Ni7Al (I4/mmm)

The starting structure is a calculated one from the Alexandria database (agm005547816).

PBEsol: plane-wave DFT (our DFT code), gave the structure
HSE06: hybrid DFT (our DFT code), relaxed for itself
SevenNet-l3i5: machine-learned potential, relaxed for itself
r2SCAN: meta-GGA DFT (VASP), at the PBEsol geometry

Computing times, on virtual CPUs of a shared Intel Xeon server
Method | k-points | One run
PBEsol (our DFT code) | 10×10×10 | 1.7 min on 1 CPU
r2SCAN (VASP) | 10×10×10 | not given
MS0 (VASP) | 10×10×10 | not given
HSE12 (our DFT code) | 8×8×8 | 2.3 min on 16 CPUs
HSE06 (our DFT code) | 8×8×8 | 1.9 min on 16 CPUs
SevenNet-l3i5 | n/a | 1.2 s on 1 CPU
One run is the wall time to compute the 8-atom cell from scratch, at fixed geometry with those k-points, plus any analysis of its bands, orbitals and charges, which differs between methods.

HSE06 tends to make a metal's bands too wide and its moments too large, so a GGA is often nearer to measurement. The density of states is a broadened average over interpolated bands, and can be 20% or more from the value at the Fermi level itself. The spins were started parallel, and another order may lie lower.

The crystal is tetragonal, I4/mmm (No. 139), with a = 3.488 Å, c = 13.964 Å. Its sites are Al 2b (0, 0, 1/2); Ni 2a (0, 0, 0), 4e (0, 0, 0.2488), 8g (0, 1/2, 0.1272).

Property | Method and value
Formation energy (eV/atom) | PBEsol gives −0.215, SevenNet-l3i5 gives −0.215
Spin moment per atom (μB) | PBEsol gives 0.32, HSE06 gives 0.61, r2SCAN gives 0.44
Volume per atom (Å³) | PBEsol gives 10.62, SevenNet-l3i5 gives 10.99
Bulk modulus (GPa) | SevenNet-l3i5 gives 194
Density of states at E_F (states/eV per atom) | PBEsol gives 1.28, HSE06 gives 0.26, r2SCAN gives 1.00
Highest phonon at Γ (cm⁻¹) | PBEsol gives 344, SevenNet-l3i5 gives 312

It has no band gap in PBEsol, and the states at the Fermi level are mainly Ni d. It has none in HSE06 either.

At 0 K, PBEsol finds no imaginary vibration at the zone centre.